Crystal record: Y3Sb2Se (P-3m1)

The starting structure is a calculated one from the Open Quantum Materials Database.

How was it computed?
We optimised the atoms and lattice with plane-wave r2SCAN in our DFT code, keeping the symmetry. For comparison we relaxed it with PBEsol (our DFT code).

Computing times, on virtual CPUs of a shared AMD EPYC server
Method | k-points | One run
r2SCAN (our DFT code) | 11×11×4 | 54 s on 1 CPU
PBEsol (our DFT code) | 11×11×4 | 32 s on 1 CPU
SCAN (VASP) | 11×11×4 | not given
TM (VASP) | 11×11×4 | not given
HSE06 (our DFT code) | 9×9×3 | 89 s on 6 CPUs
HSE12s+SOC (our DFT code) | 9×9×3 | 3.3 min on 16 CPUs
One run is the wall time to compute the 6-atom cell from scratch, at fixed geometry with those k-points, plus any analysis of its bands, orbitals and charges, which differs between methods.

The plasma energy is the unscreened one, from the bands' slopes on the Fermi surface, which was sampled on a fine grid of its own, and not on the k-mesh. It is not the plasmon's energy, which is shifted by transitions between bands. Among metals that have been measured, Drude fits to optical data mostly come within 10% of such values for simple and noble metals. They are up to about 40% lower for transition metals and their compounds, and lower still for strongly correlated ones. The mean over directions is a root mean square. The resistivity is only the part that phonons cause in a perfect, ordered crystal, by the Boltzmann equation with harmonic phonons and no thermal expansion. In tests, half of 74 compounds measured 1.1 to 2 times r2SCAN's value, or 1.2 to 2.1 times PBEsol's, in part from their defects. A quarter measured more, carbides often several times as much, and a few about a third less than was computed. The mean over directions is the inverse of the mean conductivity, and is near a polycrystal's value.

What does the calculation predict?
Property | r2SCAN | PBEsol
Formation energy (eV/atom) | −1.629 | −1.431
Volume per atom (Å³) | 27.90 | 26.75
Resistivity from phonons at 300 K (mean over directions), in μΩ cm | 29.4 | 29.2
Drude plasma energy (mean over directions), in eV | 3.62 | 3.58

It has no band gap in r2SCAN, and the states at the Fermi level are mainly Y d. It has none in HSE06 or HSE12s+SOC either.

What is known of its stability?
At 0 K, r2SCAN finds no imaginary vibration in a supercell of 192 atoms.

Where are the atoms?
The crystal is trigonal (P-3m1). Its primitive cell in JSON:
{"lattice_angstrom": [[4.2968, 0.0, 0.0], [-2.1484, 3.7211, 0.0], [0.0, 0.0, 10.4688]], "species": ["Se", "Y", "Y", "Y", "Sb", "Sb"], "fractional": [[0.0, 0.0, 0.5], [0.0, 0.0, 0.0], [0.3333, 0.6667, 0.342], [0.6667, 0.3333, 0.658], [0.3333, 0.6667, 0.8265], [0.6667, 0.3333, 0.1735]]}